NaPbMnF6 (P321)

The starting structure is that of LiMnTiF6 (P321), with Ti replaced by Pb, and Li replaced by Na.

VASP relaxed the atoms and the lattice in PBE+U, with PBE PAW potentials (F, Na_pv, Mn_pv, Pb_d), a 520 eV cutoff, Gaussian smearing of 0.05 eV, U = 3.9 eV on Mn d and 3×3×5 k-points along the computed cell's own vectors. r2SCAN was run once at that geometry, with no U, from the same starting spins. The spins are collinear and spin–orbit coupling is left out, so no moment has an orbital part. An atom's moment is the part within a sphere round it, so the atoms' moments needn't add up to the cell's. In a test, such moments on V to Ni lay typically 0.2 to 0.4 μB from measured ordered moments. In a test, a search of spin orders like the one below ended with antiparallel spins for three in four known antiferromagnets, and with parallel ones for seven in eight ferromagnets.

Computing times, on virtual CPUs of a shared server
Method | k-points | Work | Runs | Total CPU time
PBE+U (VASP) | 3×3×5 | 1 cell of 27 atoms, relaxed | 3 | 2.5 h
r2SCAN (VASP) | 3×3×5 | 1 cell of 27 atoms, fixed geometry | 1 | 1.8 h
A total includes any relaxation, mostly from another method's geometry, and further runs for band edges, spin states, other properties or references, whose cells and meshes can differ.

A machine-learned potential finds that the relaxed structure, once disturbed, distorts and gains about 11 meV per atom or more. The PBE+U formation energy is against the pure elements, each relaxed by the same method but with no U on Mn. It includes the fitted corrections of Wang et al. (2021) that the Materials Project uses: −0.462 eV for each F and −1.668 eV for each Mn. In a test on known compounds, such values lay typically 0.05 eV per atom from measured enthalpies, and over 0.18 in one case of ten. It doesn't show whether the crystal is stable against other compounds.

Property | Method and value
Net spin moment of the 27-atom cell | PBE+U gives 12.00 μB, r2SCAN gives 12.00 μB
Formation energy | PBE+U gives −2.787 eV/atom
Volume | PBE+U gives 15.49 Å³ per atom

In PBE+U the state given has parallel spins, and a gap at the computed k-points. Its spins started with sizes of 5 μB on Mn. The crystal was first relaxed from a start with parallel spins, and one other pattern of signs was then tried at that geometry. The first state is the one given. The other had antiparallel spins that don't cancel, with a net moment of 4.00 μB for this cell, and lay 1 meV per atom of Mn above it. So small a difference leaves the true order open. The relaxation kept the symmetry of the atoms and their starting spins. Any distortions of under 0.02 Å were then averaged out.

The crystal is trigonal (P321). Its 27-atom cell in JSON:
{"lattice_angstrom": [[9.876, 0.0, 0.0], [-4.938, 8.5529, 0.0], [0.0, 0.0, 4.9504]], "species": ["F", "F", "F", "F", "F", "F", "F", "F", "F", "F", "F", "F", "F", "F", "F", "F", "F", "F", "Na", "Na", "Na", "Mn", "Mn", "Mn", "Pb", "Pb", "Pb"], "fractional": [[0.2437, 0.1531, 0.2062], [0.7582, 0.199, 0.7468], [0.801, 0.5592, 0.7468], [0.4408, 0.2418, 0.7468], [0.5592, 0.801, 0.2532], [0.2418, 0.4408, 0.2532], [0.9094, 0.7563, 0.2062], [0.0906, 0.8469, 0.7938], [0.8469, 0.0906, 0.2062], [0.1531, 0.2437, 0.7938], [0.4315, 0.5278, 0.7784], [0.7563, 0.9094, 0.7938], [0.5278, 0.4315, 0.2216], [0.4722, 0.9037, 0.7784], [0.0963, 0.5685, 0.7784], [0.9037, 0.4722, 0.2216], [0.5685, 0.0963, 0.2216], [0.199, 0.7582, 0.2532], [0.0, 0.0, 0.0], [0.3333, 0.6667, 0.4993], [0.6667, 0.3333, 0.5007], [0.6551, 0.0, 0.0], [0.3449, 0.3449, 0.0], [0.0, 0.6551, 0.0], [0.3237, 0.0, 0.5], [0.6763, 0.6763, 0.5], [0.0, 0.3237, 0.5]]}

Spin moments in μB, in the same order of atoms:
PBE+U: −0.01 0.04 0.04 0.04 0.04 0.04 −0.01 −0.01 −0.01 −0.01 −0.01 −0.01 −0.01 −0.01 −0.01 −0.01 −0.01 0.04 0.00 0.00 0.00 3.85 3.85 3.85 0.00 0.00 0.00
r2SCAN: 0.00 0.05 0.05 0.05 0.05 0.05 0.00 0.00 0.00 0.00 0.00 0.00 0.00 0.00 0.00 0.00 0.00 0.05 0.00 0.00 0.00 3.77 3.77 3.77 0.00 0.00 0.00